Relaxed structures: Y8PSe4S3

One point defect at a time was put into Y8PSe4S3: Se vacancy (site 2 of 2); Y vacancy (next to 3 S and 3 Se); Se interstitial. The perfect cell has 32 atoms. Its lattice was held, and the atoms relaxed.

A neutral Se vacancy (site 2 of 2) in Y8PSe4S3 (R-3m), 32-atom cell, relaxed in r2SCAN:
{"group": "C2/m", "cell": {"a": 13.8, "b": 7.967, "c": 14.042, "beta": 109.12}, "sites": [["P", "4i", 0.2494, 0.5, 0.7483], ["S", "4i", 0.2483, 0, 0.7457], ["S", "8j", 0.0009, 0.2494, 0.251], ["Se", "2a", 0, 0, 0], ["Se", "2b", 0, 0.5, 0], ["Se", "2c", 0, 0, 0.5], ["Se", "4e", 0.25, 0.25, 0], ["Se", "4f", 0.25, 0.25, 0.5], ["Y", "4i", 0.1208, 0, 0.8615], ["Y", "4i", 0.1217, 0.5, 0.8605], ["Y", "4i", 0.1217, 0.5, 0.3661], ["Y", "4i", 0.1232, 0, 0.3642], ["Y", "8j", 0.1276, 0.2531, 0.6333], ["Y", "8j", 0.131, 0.2481, 0.1386]]}

A neutral Se vacancy (site 2 of 2) in Y8PSe4S3 (R-3m), 32-atom cell, relaxed in PBEsol:
{"group": "C2/m", "cell": {"a": 13.627, "b": 7.867, "c": 13.864, "beta": 109.12}, "sites": [["P", "4i", 0.2492, 0, 0.2483], ["S", "4i", 0.2483, 0.5, 0.2457], ["S", "8j", 0.0007, 0.2499, 0.7512], ["Se", "2b", 0, 0.5, 0], ["Se", "2c", 0, 0, 0.5], ["Se", "2d", 0, 0.5, 0.5], ["Se", "4e", 0.25, 0.25, 0], ["Se", "4f", 0.25, 0.25, 0.5], ["Y", "4i", 0.1212, 0.5, 0.3619], ["Y", "4i", 0.1215, 0, 0.3617], ["Y", "4i", 0.1225, 0.5, 0.8648], ["Y", "4i", 0.1225, 0, 0.8659], ["Y", "8j", 0.1278, 0.2492, 0.1332], ["Y", "8j", 0.1303, 0.2507, 0.6378]]}

A neutral Y vacancy (next to 3 S and 3 Se) in Y8PSe4S3 (R-3m), 32-atom cell, relaxed in r2SCAN:
{"group": "R3m", "cell": {"a": 7.967, "c": 39.8}, "sites": [["P", "3a", 0, 0, 0.0003], ["P", "3a", 0, 0, 0.5007], ["S", "9b", 0.0003, 0.5002, 0.9997], ["S", "9b", 0.1703, 0.3407, 0.833], ["Se", "3a", 0, 0, 0.2504], ["Se", "3a", 0, 0, 0.7505], ["Se", "9b", 0.1667, 0.3335, 0.5835], ["Se", "9b", 0.1684, 0.3368, 0.0834], ["Y", "3a", 0, 0, 0.1259], ["Y", "3a", 0, 0, 0.3708], ["Y", "3a", 0, 0, 0.6283], ["Y", "9b", 0.0037, 0.5019, 0.1295], ["Y", "9b", 0.0082, 0.5041, 0.6282], ["Y", "9b", 0.1686, 0.3372, 0.7045], ["Y", "9b", 0.1693, 0.3385, 0.2056]]}

A neutral Y vacancy (next to 3 S and 3 Se) in Y8PSe4S3 (R-3m), 32-atom cell, relaxed in PBEsol:
{"group": "R3m", "cell": {"a": 7.867, "c": 39.297}, "sites": [["P", "3a", 0, 0, 0.0003], ["P", "3a", 0, 0, 0.5006], ["S", "9b", 0.1668, 0.3336, 0.333], ["S", "9b", 0.1688, 0.3375, 0.8334], ["Se", "3a", 0, 0, 0.2504], ["Se", "3a", 0, 0, 0.7504], ["Se", "9b", 0.1683, 0.3367, 0.0834], ["Se", "9b", 0.1684, 0.3368, 0.5831], ["Y", "3a", 0, 0, 0.1263], ["Y", "3a", 0, 0, 0.3709], ["Y", "3a", 0, 0, 0.6279], ["Y", "9b", 0.0021, 0.501, 0.1292], ["Y", "9b", 0.006, 0.503, 0.6281], ["Y", "9b", 0.1677, 0.3353, 0.7048], ["Y", "9b", 0.1684, 0.3368, 0.2057]]}

A neutral Se interstitial in Y8PSe4S3 (R-3m), 32-atom cell, relaxed in r2SCAN:
33
Lattice="-3.9837 -6.9 0 7.9674 0 0 -3.9837 -2.3 13.2667" pbc="T T T"
Y -0.153 -4.689 1.467
Y 4.093 -4.669 1.476
Y 5.987 -1.143 1.466
Y 1.987 -1.021 1.476
Se 1.952 -3.473 2.346
Se -1.999 -5.754 3.375
Se 2.014 -6.075 3.535
Se 4.238 -2.153 3.524
Se -0.271 -2.118 3.535
Y 1.955 -3.471 5.051
Y -3.98 -6.898 5.282
Y 0.008 -6.882 5.254
Y -1.972 -3.452 5.254
S -5.972 -8.048 6.747
P 0.034 -4.58 6.688
S 3.946 -4.565 6.688
S 2.003 -1.2 6.688
Y -1.968 -5.736 8.161
Y 1.976 -5.747 8.174
Y -0.005 -2.315 8.174
Y 4.002 -2.29 8.179
Se -3.981 -6.899 9.932
Se 0.002 -6.896 9.933
Se -1.988 -3.45 9.933
Se 2.006 -3.442 9.863
Y 0.096 -4.545 11.646
Y -5.995 -8.061 11.683
Y -1.974 -8.143 11.663
Y -4.055 -4.538 11.663
S -1.977 -5.741 12.758
S 1.989 -5.754 13.206
S -0.005 -2.301 13.206
P 3.986 -2.298 13.215

A neutral Se interstitial in Y8PSe4S3 (R-3m), 32-atom cell, relaxed in PBEsol:
33
Lattice="-3.9337 -6.8133 0 7.8673 0 0 -3.9337 -2.2711 13.0991" pbc="T T T"
Y -0.14 -4.623 1.429
Y 4.046 -4.6 1.443
Y 5.905 -1.133 1.42
Y 1.973 -1.009 1.443
Se 1.937 -3.424 2.378
Se -1.972 -5.68 3.331
Se 1.984 -6.004 3.462
Se -0.274 -2.093 3.462
Se 4.193 -2.121 3.452
Y 1.946 -3.419 5.047
Y -3.929 -6.81 5.204
Y 0.004 -6.803 5.178
Y -1.956 -3.409 5.178
P 0.025 -4.528 6.613
S 3.904 -4.516 6.612
S 1.975 -1.175 6.612
S -5.899 -7.948 6.653
Y -1.955 -5.671 8.071
Y 1.959 -5.681 8.083
Y -0.007 -2.277 8.083
Y 3.948 -2.263 8.083
Se -3.927 -6.81 9.807
Se -0.004 -6.808 9.808
Se -1.964 -3.413 9.808
Se 1.977 -3.401 9.75
Y -5.911 -7.955 11.518
Y -1.957 -8.019 11.507
Y -3.989 -4.498 11.507
Y 0.072 -4.501 11.498
S -1.959 -5.673 12.682
S 1.965 -5.678 13.02
S -0.001 -2.273 13.02
P 3.935 -2.27 13.03
